Crystal record: HfNb4N5 (C2/m)

HfNb4N5 was derived from TiNb4N5 (C2/m; itself made from NbN by substitution) by replacing Ti by Hf.

The geometry is from r2SCAN (VASP, 520 eV cutoff) under symmetry constraints. Values from PBEsol (VASP) and the machine-learned potential PET-OMat-S follow a separate relaxation.

Computing times, on virtual CPUs of a shared Intel Xeon server
Method | k-points | One run
r2SCAN (VASP) | 10×10×10 | 3.4 min on 16 CPUs
PBEsol (VASP) | 10×10×10 | 2.7 min on 6 CPUs
rSCAN (VASP) | 10×10×10 | 3.6 min on 12 CPUs
PET-OMat-S | n/a | under 1 s on 1 CPU
One run is the wall time to compute the 10-atom cell from scratch, at fixed geometry with those k-points, plus any analysis of its bands, orbitals and charges, which differs between methods.

A machine-learned potential finds that this structure, once disturbed, distorts and gains at least 29 meV per atom. The density of states is a broadened average over interpolated bands, and can be 20% or more from the value at the Fermi level itself.

The crystal is monoclinic (C2/m). Its primitive cell in extended XYZ format, in Å:
10
Lattice="0 -3.1069 0 -5.3155 1.5534 -0.1207 -1.6049 1.5534 -6.6798" pbc="T T T"
N -3.906 0 -0.788
N -0.896 0 -1.951
N -3.46 1.553 -3.4
N -6.025 0 -4.85
N -3.014 0 -6.012
Hf 0 0 0
Nb -4.918 0 -2.975
Nb -2.002 0 -3.825
Nb -4.497 1.553 -5.363
Nb -2.423 -1.553 -1.438

Property | Method and value
Formation energy (eV/atom) | r2SCAN gives −1.361, PBEsol gives −1.385, PET-OMat-S gives −1.135
Volume per atom (Å³) | r2SCAN gives 10.97, PBEsol gives 10.68, PET-OMat-S gives 11.24
Bulk modulus (GPa) | PET-OMat-S gives 269
Density of states at E_F (states/eV per atom) | r2SCAN gives 0.36, PBEsol gives 0.39

It has no band gap in r2SCAN, and the states at the Fermi level are mainly Nb d.

At 0 K, PET-OMat-S finds it unstable, with imaginary vibration in a supercell of 80 atoms (down to 125i cm⁻¹).